Relaxed structures: Zr4NiSn

One point defect at a time was put into Zr4NiSn: Ni vacancy; Sn vacancy. The perfect cell has 24 atoms. Its lattice was held, and the atoms relaxed.

A neutral Ni vacancy in Zr4NiSn (P4/mcc), 24-atom cell, relaxed in r2SCAN:
{"group": "I422", "cell": {"a": 9.477, "c": 11.154}, "sites": [["Ni", "2b", 0, 0, 0.5], ["Ni", "4e", 0, 0, 0.2697], ["Sn", "4c", 0, 0.5, 0], ["Sn", "4d", 0, 0.5, 0.25], ["Zr", "16k", 0.0858, 0.2302, 0.1283], ["Zr", "16k", 0.0979, 0.2347, 0.6258]]}

A neutral Ni vacancy in Zr4NiSn (P4/mcc), 24-atom cell, relaxed in PBEsol:
{"group": "I422", "cell": {"a": 9.382, "c": 11.012}, "sites": [["Ni", "2b", 0, 0, 0.5], ["Ni", "4e", 0, 0, 0.269], ["Sn", "4c", 0, 0.5, 0], ["Sn", "4d", 0, 0.5, 0.25], ["Zr", "16k", 0.0861, 0.2292, 0.1274], ["Zr", "16k", 0.0991, 0.2348, 0.6252]]}

A neutral Sn vacancy in Zr4NiSn (P4/mcc), 24-atom cell, relaxed in r2SCAN:
{"group": "I422", "cell": {"a": 9.477, "c": 11.154}, "sites": [["Ni", "4c", 0, 0.5, 0], ["Ni", "4d", 0, 0.5, 0.25], ["Sn", "2a", 0, 0, 0], ["Sn", "4e", 0, 0, 0.2707], ["Zr", "16k", 0.0919, 0.262, 0.8726], ["Zr", "16k", 0.0926, 0.2721, 0.3755]]}

A neutral Sn vacancy in Zr4NiSn (P4/mcc), 24-atom cell, relaxed in PBEsol:
{"group": "I422", "cell": {"a": 9.382, "c": 11.012}, "sites": [["Ni", "4c", 0, 0.5, 0], ["Ni", "4d", 0, 0.5, 0.25], ["Sn", "2a", 0, 0, 0], ["Sn", "4e", 0, 0, 0.2709], ["Zr", "16k", 0.0918, 0.2624, 0.8721], ["Zr", "16k", 0.0938, 0.2713, 0.3765]]}
